Monoclinic Y3LuB4 from first principles

This crystal was modelled from YB (Cmcm) by replacing 25% of the Y by Lu in an ordered pattern.

How was it computed?
r2SCAN: meta-GGA DFT, gave the structure
HSE06: hybrid DFT, relaxed for itself
PBEsol: plane-wave DFT, relaxed for itself
PET-OMAD-S: machine-learned potential, relaxed for itself

Computing times, on virtual CPUs of a shared AMD EPYC server
Method | k-points | One run
r2SCAN | 8×8×6 | 2 min on 1 CPU
PBEsol | 8×8×6 | 76 s on 1 CPU
r2SCAN+D3(BJ) | 8×8×6 | 2.4 min on 1 CPU
HSE06 | 7×7×5 | 1.7 min on 4 CPUs
PET-OMAD-S | n/a | under 1 s on 1 CPU
One run is the wall time to compute the 8-atom cell from scratch, at fixed geometry with those k-points, plus any analysis of its bands, orbitals and charges, which differs between methods.

HSE06 tends to make a metal's bands too wide and its moments too large, so a GGA is often nearer to measurement. The density of states is a broadened average over interpolated bands, and can be 20% or more from the value at the Fermi level itself.

Where are the atoms?
data_Y3LuB4
_symmetry_space_group_name_H-M 'Cm'
_symmetry_Int_Tables_number 8
_cell_length_a 7.066
_cell_length_b 6.366
_cell_length_c 6.643
_cell_angle_alpha 90
_cell_angle_beta 105.4
_cell_angle_gamma 90
loop_
_atom_site_label
_atom_site_fract_x
_atom_site_fract_y
_atom_site_fract_z
B1 0.1136 0 0.955
B2 0.6139 0 0.9544
B3 0.1374 0.2501 0.0498
Lu1 0.935 0 0.2401
Y1 0.4387 0 0.2551
Y2 0.312 0.2498 0.7479

What does the calculation predict?
Property | r2SCAN | HSE06 | PBEsol | PET-OMAD-S
Formation energy (eV/atom) | −0.472 | −0.440 | −0.432 | −0.407
Volume per atom (Å³) | 18.00 | 18.02 | 17.35 | 17.21
Bulk modulus (GPa) | n/a | n/a | 72 | 74
Density of states within 0.4 eV of E_F (states/eV per atom) | 0.59 | 0.49 | 0.64 | n/a
Shear modulus (GPa) | n/a | n/a | 52 | 52
Debye temperature from elasticity (K) | n/a | n/a | 380 | 380

It has no band gap in r2SCAN. It has none in HSE06 either.

What is known of its stability?
At 0 K, r2SCAN finds no imaginary vibration at the zone centre. Its r2SCAN energy of mixing from YB and LuB in the Cmcm structure is +4 meV/atom.